Computed properties of RbHgP (P4/nmm)

This crystal was modelled from RbZnP (P4/nmm) by replacing Zn by Hg.

VASP relaxed the cell in r2SCAN, with PBE PAW potentials (P, Rb_sv, Hg), a 450 eV cutoff, Gaussian smearing of 0.02 eV. That geometry also served for Hartree-Fock (VASP). A copy was also relaxed with PBEsol (Quantum ESPRESSO) and LDA (GPAW).

Computing times, on virtual CPUs of a shared Intel Xeon server
Method | k-points | One run
r2SCAN (VASP) | 7×7×3 | not given
r2SCAN (GPAW) | 7×7×3 | 3.1 min on 2 CPUs
PBEsol (Quantum ESPRESSO) | 7×7×3 | not given
LDA (GPAW) | 7×7×3 | 1.9 min on 2 CPUs
rSCAN (GPAW) | 7×7×3 | 2.8 min on 2 CPUs
HSE06 (Quantum ESPRESSO) | 4×4×2 | not given
Hartree-Fock (VASP) | 4×4×2 | not given
One run is the wall time to compute the 6-atom cell from scratch, at fixed geometry with those k-points, plus any analysis of its bands, orbitals and charges, which differs between methods.

Spin-orbit coupling is left out of the properties listed below, though the crystal holds Hg. The formation energy's elemental references include orthorhombic P. Hartree-Fock is exact exchange with no correlation, and so no screening. Hartree-Fock typically makes a semiconductor's gap 5.9 eV too wide.

Property | r2SCAN | PBEsol | Hartree-Fock | LDA
Band gap (eV) | 0.00 | 0.00 | 4.76 | 0.00
Formation energy (eV/atom) | −0.206 | −0.174 | n/a | −0.236
Volume per atom (Å³) | 28.34 | 27.24 | n/a | 26.05
Highest TO phonon at Γ (cm⁻¹) | n/a | 229 | n/a | n/a

It has no band gap in r2SCAN. The machine-learned potential SevenNet-l3i5 has no result, as it relaxes the parent to another structure.

At 0 K, PBEsol finds a vibration that is very soft or unstable.

The crystal is tetragonal (P4/nmm). Its primitive cell in POSCAR format:
RbHgP
1.0
4.5988 0 0
0 4.5988 0
0 0 8.0405
P Hg Rb
2 2 2
Direct
0.5 0 0.8063
0 0.5 0.1937
0 0 0
0.5 0.5 0
0.5 0 0.3447
0 0.5 0.6553